Relaxed structures: BiSCl

In BiSCl, every S atom was replaced by O or Se. Each began in the structure of BiSCl, and the atoms and the lattice relaxed within its symmetry.

BiSeCl (Pnma), relaxed in PBE+D3(BJ) (VASP):
{"group": "Pnma", "cell": {"a": 7.05, "b": 4.006, "c": 11.674}, "sites": [["Bi", "4c", 0.14, 0.25, 0.1251], ["Cl", "4c", 0.0393, 0.25, 0.7249], ["Se", "4c", 0.2276, 0.75, 0.9622]]}
